Relaxed structures: PdSn2

One point defect at a time was put into PdSn2: Sn vacancy; O interstitial. The perfect cell has 24 atoms. Its lattice was held, and the atoms relaxed.

PdSn2 (Fm-3m), relaxed in r2SCAN+rVV10:
{"group": "Fm-3m", "cell": {"a": 6.456}, "sites": [["Pd", "4a", 0, 0, 0], ["Sn", "8c", 0.25, 0.25, 0.25]]}

A neutral Sn vacancy in PdSn2 (Fm-3m), 24-atom cell, relaxed in r2SCAN:
{"group": "F-43m", "cell": {"a": 12.974}, "sites": [["Pd", "16e", 0.1224, 0.1224, 0.6224], ["Pd", "16e", 0.1284, 0.1284, 0.1284], ["Sn", "4b", 0, 0, 0.5], ["Sn", "4c", 0.25, 0.25, 0.25], ["Sn", "4d", 0.25, 0.25, 0.75], ["Sn", "24f", 0, 0, 0.2408], ["Sn", "24g", 0.0011, 0.25, 0.75]]}

A neutral Sn vacancy in PdSn2 (Fm-3m), 24-atom cell, relaxed in PBEsol:
{"group": "F-43m", "cell": {"a": 12.904}, "sites": [["Pd", "16e", 0.1227, 0.1227, 0.6227], ["Pd", "16e", 0.1284, 0.1284, 0.1284], ["Sn", "4b", 0, 0, 0.5], ["Sn", "4c", 0.25, 0.25, 0.25], ["Sn", "4d", 0.25, 0.25, 0.75], ["Sn", "24f", 0, 0, 0.2403], ["Sn", "24g", 0.0011, 0.25, 0.75]]}

A neutral Sn vacancy in PdSn2 (Fm-3m), 24-atom cell, relaxed in r2SCAN+rVV10:
{"group": "F-43m", "cell": {"a": 12.912}, "sites": [["Pd", "16e", 0.1225, 0.1225, 0.6225], ["Pd", "16e", 0.1282, 0.1282, 0.1282], ["Sn", "4b", 0, 0, 0.5], ["Sn", "4c", 0.25, 0.25, 0.25], ["Sn", "4d", 0.25, 0.25, 0.75], ["Sn", "24f", 0, 0, 0.2405], ["Sn", "24g", 0.001, 0.25, 0.75]]}

A neutral O interstitial in PdSn2 (Fm-3m), 24-atom cell, relaxed in r2SCAN:
{"group": "Imm2", "cell": {"a": 9.174, "b": 12.974, "c": 9.174}, "sites": [["O", "2a", 0, 0, 0.3701], ["Pd", "4c", 0.2291, 0.5, 0.7524], ["Pd", "4c", 0.2465, 0, 0.7478], ["Pd", "4d", 0, 0.2444, 0.0008], ["Pd", "4d", 0, 0.2563, 0.4988], ["Sn", "4d", 0, 0.1248, 0.7462], ["Sn", "4d", 0, 0.1363, 0.2576], ["Sn", "4d", 0, 0.3688, 0.7543], ["Sn", "4d", 0, 0.3796, 0.2477], ["Sn", "8e", 0.2483, 0.372, 0.0009], ["Sn", "8e", 0.2489, 0.1214, 0.0033]]}

A neutral O interstitial in PdSn2 (Fm-3m), 24-atom cell, relaxed in PBEsol:
{"group": "Imm2", "cell": {"a": 9.124, "b": 12.904, "c": 9.124}, "sites": [["O", "2a", 0, 0, 0.4011], ["Pd", "4c", 0.2368, 0.5, 0.7458], ["Pd", "4c", 0.2485, 0, 0.7479], ["Pd", "4d", 0, 0.2467, 0], ["Pd", "4d", 0, 0.256, 0.4995], ["Sn", "4d", 0, 0.1251, 0.7463], ["Sn", "4d", 0, 0.1292, 0.2586], ["Sn", "4d", 0, 0.3714, 0.7532], ["Sn", "4d", 0, 0.3769, 0.2475], ["Sn", "8e", 0.2481, 0.1229, 0.0002], ["Sn", "8e", 0.2496, 0.126, 0.4997]]}

A neutral O interstitial in PdSn2 (Fm-3m), 24-atom cell, relaxed in r2SCAN+rVV10:
{"group": "Imm2", "cell": {"a": 9.13, "b": 12.912, "c": 9.13}, "sites": [["O", "2a", 0, 0, 0.3847], ["Pd", "4c", 0.2322, 0.5, 0.7491], ["Pd", "4c", 0.2468, 0, 0.7474], ["Pd", "4d", 0, 0.2453, 0.0011], ["Pd", "4d", 0, 0.2564, 0.4989], ["Sn", "4d", 0, 0.1253, 0.7462], ["Sn", "4d", 0, 0.133, 0.2584], ["Sn", "4d", 0, 0.3697, 0.754], ["Sn", "4d", 0, 0.3785, 0.2475], ["Sn", "8e", 0.2484, 0.1219, 0.0019], ["Sn", "8e", 0.2492, 0.3727, 0.0002]]}
